Computed properties of Y2ScInN4 (I-4m2)

The starting structure is that of ScN (Fm-3m), with 1/2 of the Sc replaced by Y and 1/4 of the Sc replaced by In in one ordered arrangement.

Method
The geometry is from PBE (420 eV cutoff) under symmetry constraints. Single-point runs followed with the hybrid PBE0+D3(BJ). Values from the machine-learned potential MACE-MPA-0 follow a separate relaxation.

Computing times, on virtual CPUs of a shared Intel Xeon (Granite Rapids) server
Method | k-points | One run
PBE | 7×7×7 | 44 s on 1 CPU
r2SCAN | 7×7×7 | 28 s on 1 CPU
PBE0+D3(BJ) | 4×4×4 | 3 min on 1 CPU
MACE-MPA-0 | n/a | under 1 s on 1 CPU
One run is the wall time to compute the 8-atom cell from scratch, at fixed geometry with those k-points, plus any analysis of its bands, orbitals and charges, which differs between methods.

Structure
data_Y2ScInN4
_symmetry_space_group_name_H-M 'I-4m2'
_symmetry_Int_Tables_number 119
_cell_length_a 4.792
_cell_length_b 4.792
_cell_length_c 9.467
_cell_angle_alpha 90
_cell_angle_beta 90
_cell_angle_gamma 90
loop_
_atom_site_label
_atom_site_fract_x
_atom_site_fract_y
_atom_site_fract_z
N1 0 0 0.2515
N2 0.5 0 0.0102
Sc1 0.5 0 0.25
Y1 0 0 0.5
Y2 0 0.5 0.25
In1 0 0 0

Y has 6 N at 2.35 to 2.46 Å; Sc has 6 N at 2.27 to 2.40 Å; In has 6 N at 2.38 to 2.40 Å.

Stability
At 0 K, PBE finds it unstable, with imaginary vibration at the zone centre (down to 60i cm⁻¹), though r2SCAN in a DFT program finds no imaginary vibration at the zone centre.

Properties
Property | Method and value
Band gap (eV) | PBE gives 0.84, PBE0+D3(BJ) gives 2.48
Formation energy (eV/atom) | PBE gives −1.184, MACE-MPA-0 gives −1.243
Volume per atom (Å³) | PBE gives 13.59, MACE-MPA-0 gives 13.51
Harmonic-mean electron mass (m_e) | PBE gives 0.318
Harmonic-mean hole mass (m_e) | PBE gives 0.42

In PBE the gap is direct; the valence edge is mainly N p; the conduction edge is mainly Y d and Sc d.